Relaxed structures: ScSbSeTe2

Biaxial strain was applied to ScSbSeTe2 in the (0001) plane. Positive strain is tensile. Indices refer to the conventional cell of the ordered crystal (R3m). The atoms and the rest of the lattice relaxed, so that the only stress is the imposed one.

ScSbSeTe2 (R3m), -1% biaxial strain in the (0001) plane, relaxed in PBE+D3(BJ) (VASP):
{"group": "R3m", "cell": {"a": 4.016, "c": 29.428}, "sites": [["Sb", "3a", 0, 0, 0.6042], ["Sc", "3a", 0, 0, 0.3934], ["Se", "3a", 0, 0, 0.0082], ["Te", "3a", 0, 0, 0.2104], ["Te", "3a", 0, 0, 0.7838]]}

ScSbSeTe2 (R3m), -2% biaxial strain in the (0001) plane, relaxed in PBE+D3(BJ) (VASP):
{"group": "R3m", "cell": {"a": 3.975, "c": 29.649}, "sites": [["Sb", "3a", 0, 0, 0.6041], ["Sc", "3a", 0, 0, 0.3935], ["Se", "3a", 0, 0, 0.0081], ["Te", "3a", 0, 0, 0.2102], ["Te", "3a", 0, 0, 0.7841]]}

ScSbSeTe2 (R3m), -3% biaxial strain in the (0001) plane, relaxed in PBE+D3(BJ) (VASP):
{"group": "R3m", "cell": {"a": 3.934, "c": 29.867}, "sites": [["Sb", "3a", 0, 0, 0.396], ["Sc", "3a", 0, 0, 0.6064], ["Se", "3a", 0, 0, 0.9919], ["Te", "3a", 0, 0, 0.2156], ["Te", "3a", 0, 0, 0.7901]]}

ScSbSeTe2 (R3m), -3% biaxial strain in the (0001) plane, other dimensions held, relaxed in PBE+D3(BJ) (VASP):
{"group": "R3m", "cell": {"a": 3.934, "c": 29.209}, "sites": [["Sb", "3a", 0, 0, 0.3964], ["Sc", "3a", 0, 0, 0.6061], ["Se", "3a", 0, 0, 0.9916], ["Te", "3a", 0, 0, 0.2144], ["Te", "3a", 0, 0, 0.7913]]}
